Crystal record: HfZrTiNi4P4 (Pm)

HfZrTiNi4P4 was modelled from HfZrTiNi4As4 (Pm) by replacing As by P.

Method
We optimised the atoms and lattice with plane-wave r2SCAN in VASP, keeping the symmetry. We then ran the hybrid HSE06 (VASP) on the result. For comparison we relaxed it with PBEsol (VASP).

Computing times, on virtual CPUs of a shared Intel Xeon server
Method | k-points | One run
r2SCAN (VASP) | 5×9×5 | not given
r2SCAN (GPAW) | 5×9×5 | 9.3 min on 8 CPUs
PBEsol (VASP) | 5×9×5 | not given
HSE06 (VASP) | 6×10×6 | not given
One run is the wall time to compute the 11-atom cell from scratch, at fixed geometry with those k-points, plus any analysis of its bands, orbitals and charges, which differs between methods. HSE06 (VASP) takes its exact exchange from every second k-point along each axis.

The properties listed below are for a state with no moment on Ni. The formation energy's elemental references include orthorhombic P. HSE06 tends to make a metal's bands too wide and its moments too large, so a GGA is often nearer to measurement. The density of states is a broadened average over interpolated bands, and can be 20% or more from the value at the Fermi level itself. A review of the runs doubts the density of states, as the average over energy may be far from the value at the Fermi level itself, and can even change the other way.

Structure
data_HfZrTiNi4P4
_symmetry_space_group_name_H-M 'Pm'
_symmetry_Int_Tables_number 6
_cell_length_a 6.109
_cell_length_b 3.635
_cell_length_c 6.947
_cell_angle_alpha 90
_cell_angle_beta 90.57
_cell_angle_gamma 90
loop_
_atom_site_label
_atom_site_fract_x
_atom_site_fract_y
_atom_site_fract_z
Ti1 0.446 0.5 0.5194
Ni1 0.6106 0 0.2454
Ni2 0.1121 0 0.6337
Ni3 0.8308 0.5 0.7529
Ni4 0.3305 0.5 0.1263
P1 0.7212 0 0.5816
P2 0.2493 0 0.3179
P3 0.6928 0.5 0.0582
P4 0.2263 0.5 0.8078
Zr1 0.9418 0.5 0.3757
Hf1 0.996 0 0.0024

Properties
Property | Method and value
Formation energy (eV/atom) | r2SCAN gives −1.039, PBEsol gives −1.055
Volume per atom (Å³) | r2SCAN gives 14.02, PBEsol gives 13.78
Density of states within 0.4 eV of E_F (states/eV per atom) | r2SCAN gives 0.35, HSE06 gives 0.19, PBEsol gives 0.39

It has no band gap in r2SCAN. It has none in HSE06 either.

Stability
At 0 K, the machine-learned potential SevenNet-0 finds no imaginary vibration in a supercell of 22 atoms.